Relaxed structures: Al2SeS

One point defect at a time was put into a sheet of Al2SeS: Al vacancy (next to 1 Al and 3 S); Se vacancy; Al-on-Se antisite. The perfect cell has 36 atoms. Its lattice was held, and the atoms relaxed.

A neutral Al vacancy (next to 1 Al and 3 S) in a sheet of Al2SeS, 36-atom cell, spin-polarized, relaxed in PBEsol (GPAW):
35
Lattice="10.8909 0 0 -5.4455 9.4318 0 0 0 17.8039" pbc="T T F"
Se 0.027 6.304 6.31
Se 3.603 6.304 6.31
Se 1.815 9.401 6.31
Se -1.803 3.137 6.379
Se 5.433 3.137 6.379
Se -3.63 6.302 6.379
Se 0.223 0.129 7.137
Se 3.407 0.129 7.137
Se 1.815 2.886 7.137
Al 7.261 4.192 7.598
Al 1.815 7.336 7.608
Al 5.565 1.076 7.651
Al 8.956 1.076 7.651
Al -0.084 4.282 7.651
Al 3.715 4.282 7.651
Al -1.78 7.218 7.651
Al 5.41 7.218 7.651
Al 1.815 1.048 9.129
Al 5.513 1.054 10.227
Al 9.008 1.054 10.227
Al -0.039 4.248 10.227
Al 3.669 4.248 10.227
Al 7.261 4.192 10.187
Al -1.786 7.274 10.227
Al 1.815 7.336 10.239
Al 5.416 7.274 10.227
S 0.151 0.087 10.794
S 3.48 0.087 10.794
S 1.815 2.97 10.794
S 5.453 3.148 11.256
S 9.068 3.148 11.256
S 0.028 6.304 11.338
S 3.603 6.304 11.338
S 7.261 6.279 11.256
S 1.815 9.4 11.338

A neutral Se vacancy in a sheet of Al2SeS, 36-atom cell, relaxed in PBEsol (GPAW):
35
Lattice="10.8909 0 0 -5.4455 9.4318 0 0 0 17.8039" pbc="T T F"
Se 5.445 3.144 6.393
Se 0 6.288 6.387
Se 3.519 0.013 6.539
Se 7.372 0.013 6.539
Se 1.771 3.041 6.539
Se 9.12 3.041 6.539
Se 3.697 6.378 6.539
Se 7.194 6.378 6.539
Al 1.514 0.874 7.733
Al 9.377 0.874 7.733
Al 5.445 1.073 7.661
Al 0 4.232 7.682
Al 3.652 4.179 7.661
Al 7.239 4.179 7.661
Al -1.781 7.316 7.682
Al 1.781 7.316 7.682
Al 5.445 7.683 7.733
Al 5.445 1.067 10.24
Al 3.647 4.182 10.24
Al 7.244 4.182 10.24
Al 1.738 1.004 10.32
Al 9.152 1.004 10.32
Al 0 4.228 10.262
Al -1.784 7.318 10.262
Al 1.784 7.318 10.262
Al 5.445 7.424 10.32
S 3.63 0.001 11.264
S 7.261 0.001 11.264
S 1.816 3.143 11.264
S 5.445 3.144 11.309
S 9.075 3.143 11.264
S 3.632 6.288 11.264
S 7.259 6.288 11.264
S 0 6.288 11.366
S 0 0 11.509

A neutral Al-on-Se antisite in a sheet of Al2SeS, 36-atom cell, spin-polarized, relaxed in PBEsol (GPAW):
36
Lattice="10.8909 0 0 -5.4455 9.4318 0 0 0 17.8039" pbc="T T F"
Se -1.795 3.151 6.318
Se 1.795 3.151 6.318
Se -3.614 6.301 6.318
Se 3.614 6.301 6.318
Se -1.819 9.411 6.318
Se 1.819 9.411 6.318
Se 5.445 3.144 6.532
Se 0 6.288 6.607
Al 5.445 0.971 7.622
Al 3.563 4.231 7.622
Al 7.328 4.231 7.622
Al 2.172 1.254 7.732
Al 8.719 1.254 7.732
Al 0 4.087 7.659
Al 5.445 6.923 7.732
Al -1.906 7.388 7.659
Al 1.906 7.388 7.659
Al 0 0 8.34
Al 5.445 0.987 10.195
Al 0 4.13 10.241
Al 3.578 4.222 10.195
Al 7.313 4.222 10.195
Al -1.869 7.367 10.241
Al 1.869 7.367 10.241
Al 2.058 1.188 10.275
Al 8.832 1.188 10.275
Al 5.445 7.055 10.275
S 0 0 10.825
S 5.445 3.144 11.116
S 0 6.288 11.152
S -1.813 3.197 11.385
S 1.813 3.197 11.385
S -3.584 6.263 11.385
S 3.584 6.263 11.385
S -1.77 9.404 11.385
S 1.77 9.404 11.385
